Relaxed structures: Ta2Nb2CN3

In Ta2Nb2CN3, every Ta atom was replaced by V or Mo. Each began in the structure of Ta2Nb2CN3, and the atoms and the lattice relaxed within its symmetry.

Ta2Nb2CN3 (Pmm2), relaxed in PBEsol (our DFT code):
{"group": "Pmm2", "cell": {"a": 2.856, "b": 2.958, "c": 10.213}, "sites": [["C", "1b", 0, 0.5, 0.5849], ["N", "1a", 0, 0, 0.3313], ["N", "1a", 0, 0, 0.8345], ["N", "1b", 0, 0.5, 0.0827], ["Nb", "1c", 0.5, 0, 0.0007], ["Nb", "1d", 0.5, 0.5, 0.2485], ["Ta", "1c", 0.5, 0, 0.5003], ["Ta", "1d", 0.5, 0.5, 0.7505]]}

Ta2Nb2CN3 (Pmm2), relaxed in vdW-DF-cx (SIESTA):
{"group": "Pmm2", "cell": {"a": 2.869, "b": 2.967, "c": 10.248}, "sites": [["C", "1b", 0, 0.5, 0.5848], ["N", "1a", 0, 0, 0.3316], ["N", "1a", 0, 0, 0.8343], ["N", "1b", 0, 0.5, 0.0827], ["Nb", "1c", 0.5, 0, 0.0007], ["Nb", "1d", 0.5, 0.5, 0.2486], ["Ta", "1c", 0.5, 0, 0.5004], ["Ta", "1d", 0.5, 0.5, 0.7503]]}

V2Nb2CN3 (Pmm2), relaxed in PBEsol (our DFT code):
{"group": "Pmm2", "cell": {"a": 2.755, "b": 2.862, "c": 9.826}, "sites": [["C", "1b", 0, 0.5, 0.5845], ["N", "1a", 0, 0, 0.3442], ["N", "1a", 0, 0, 0.8222], ["N", "1b", 0, 0.5, 0.0825], ["Nb", "1c", 0.5, 0, 0.992], ["Nb", "1d", 0.5, 0.5, 0.2569], ["V", "1c", 0.5, 0, 0.5083], ["V", "1d", 0.5, 0.5, 0.7429]]}

Mo2Nb2CN3 (Pmm2), relaxed in PBEsol (our DFT code):
{"group": "Pmm2", "cell": {"a": 2.823, "b": 2.906, "c": 10.064}, "sites": [["C", "1b", 0, 0.5, 0.5836], ["Mo", "1c", 0.5, 0, 0.5021], ["Mo", "1d", 0.5, 0.5, 0.7475], ["N", "1a", 0, 0, 0.3364], ["N", "1a", 0, 0, 0.8295], ["N", "1b", 0, 0.5, 0.0837], ["Nb", "1c", 0.5, 0, 0.9979], ["Nb", "1d", 0.5, 0.5, 0.2526]]}

Mo2Nb2CN3 (Pmm2), relaxed in vdW-DF-cx (SIESTA):
{"group": "Pmm2", "cell": {"a": 2.839, "b": 2.916, "c": 10.099}, "sites": [["C", "1b", 0, 0.5, 0.5836], ["Mo", "1c", 0.5, 0, 0.5021], ["Mo", "1d", 0.5, 0.5, 0.7475], ["N", "1a", 0, 0, 0.3362], ["N", "1a", 0, 0, 0.8297], ["N", "1b", 0, 0.5, 0.0837], ["Nb", "1c", 0.5, 0, 0.9979], ["Nb", "1d", 0.5, 0.5, 0.2525]]}

Mo2Nb2CN3 (Pmm2), held on the lattice of Ta2Nb2CN3, relaxed in r2SCAN (our DFT code):
{"group": "Pmm2", "cell": {"a": 2.871, "b": 2.974, "c": 10.278}, "sites": [["C", "1b", 0, 0.5, 0.584], ["Mo", "1c", 0.5, 0, 0.5026], ["Mo", "1d", 0.5, 0.5, 0.7472], ["N", "1a", 0, 0, 0.3358], ["N", "1a", 0, 0, 0.8299], ["N", "1b", 0, 0.5, 0.0834], ["Nb", "1c", 0.5, 0, 0.9978], ["Nb", "1d", 0.5, 0.5, 0.2526]]}

Mo2Nb2CN3 (Pmm2), held on the lattice of Ta2Nb2CN3, relaxed in PBEsol (our DFT code):
{"group": "Pmm2", "cell": {"a": 2.856, "b": 2.958, "c": 10.213}, "sites": [["C", "1b", 0, 0.5, 0.5837], ["Mo", "1c", 0.5, 0, 0.5023], ["Mo", "1d", 0.5, 0.5, 0.7473], ["N", "1a", 0, 0, 0.3362], ["N", "1a", 0, 0, 0.8297], ["N", "1b", 0, 0.5, 0.0836], ["Nb", "1c", 0.5, 0, 0.9978], ["Nb", "1d", 0.5, 0.5, 0.2527]]}
